Relaxed structures: GdTaO4

The amount of F in GdTaO4 was varied, by putting it in place of one O atom (4-fold site) in cells of 24 and 12 atoms. In each cell the atoms and the lattice relaxed.

F substituting for O (4-fold site) in GdTaO4 (C2/c), 6.25% F, spin-polarized, relaxed in PBEsol:
24
Lattice="0.2654 -5.5209 3.8932 0.2228 5.5416 3.9257 -6.9981 0.0271 -0.0111" pbc="T T T"
F -2.383 -0.487 0.854
Ta -4.429 1.164 1.017
O -6.112 -0.242 1.116
O -4.6 -2.291 2.538
O -1.072 3.237 2.542
O -4.08 0.354 2.723
Ta -5.945 -1.027 2.938
Gd -2.449 -1.558 2.974
Gd -5.944 4.157 2.965
O -0.766 0.33 3.078
O -0.291 -2.309 3.322
O -3.813 3.273 3.309
O -6.216 2.386 4.484
O -2.668 -3.277 4.551
O -5.772 -0.249 4.745
Gd -0.53 -4.012 4.888
Ta -0.547 1.108 4.854
Gd -4.074 1.52 4.88
O -2.459 -0.386 4.966
O -5.447 -3.081 5.246
O -1.939 2.298 5.255
Ta -2.182 -1.063 6.701
O -0.538 0.344 6.703
O -3.862 0.384 7.044

F substituting for O (4-fold site) in GdTaO4 (C2/c), 6.25% F, spin-polarized, relaxed in r2SCAN:
24
Lattice="0.2641 -5.5474 3.9095 0.2146 5.5705 3.9458 -7.0169 0.0315 -0.0015" pbc="T T T"
F -2.362 -0.503 0.862
Ta -4.459 1.161 1.046
O -6.122 -0.21 1.106
O -4.602 -2.317 2.483
O -1.09 3.272 2.562
O -4.063 0.362 2.74
Gd -2.456 -1.582 2.991
Ta -5.944 -1.041 2.955
Gd -5.969 4.199 2.986
O -0.811 0.36 3.103
O -3.825 3.301 3.329
O -0.296 -2.319 3.398
O -6.244 2.409 4.512
O -2.694 -3.315 4.563
O -5.834 -0.21 4.803
Gd -0.547 -4.023 4.91
Ta -0.536 1.113 4.857
Gd -4.083 1.527 4.907
O -2.489 -0.419 5.006
O -5.456 -3.088 5.294
O -1.942 2.287 5.272
Ta -2.201 -1.059 6.745
O -0.561 0.36 6.728
O -3.873 0.387 7.088

F substituting for O (4-fold site) in GdTaO4 (C2/c), 12.5% F, spin-polarized, relaxed in PBEsol:
12
Lattice="-3.2221 0.0785 3.9544 3.7222 -0.0012 3.9791 3.4103 5.511 0.0712" pbc="T T T"
O 4.204 5.187 1.135
O 1.293 2.402 1.434
O 2.766 0.321 2.834
Ta 4.51 4.478 2.914
Gd 1.035 4.034 3.114
O -0.605 0.361 3.155
O 3.172 3.251 3.456
O 0.782 2.298 4.591
F 4.669 5.128 4.937
Ta -0.685 1.171 4.977
Gd 2.936 1.548 4.989
O 2.607 3.273 6.539

F substituting for O (4-fold site) in GdTaO4 (C2/c), 12.5% F, spin-polarized, relaxed in r2SCAN:
12
Lattice="-3.2325 0.0808 3.9887 3.7135 0.0009 3.9968 3.4112 5.5418 0.0662" pbc="T T T"
O 4.183 5.179 1.137
O 1.296 2.412 1.491
O 2.718 0.313 2.864
Ta 4.506 4.521 2.911
Gd 1.035 4.059 3.121
O -0.597 0.352 3.164
O 3.185 3.285 3.48
O 0.781 2.325 4.584
Ta -0.69 1.189 4.998
Gd 2.929 1.567 5.013
F 4.657 5.156 4.969
O 2.584 3.302 6.591
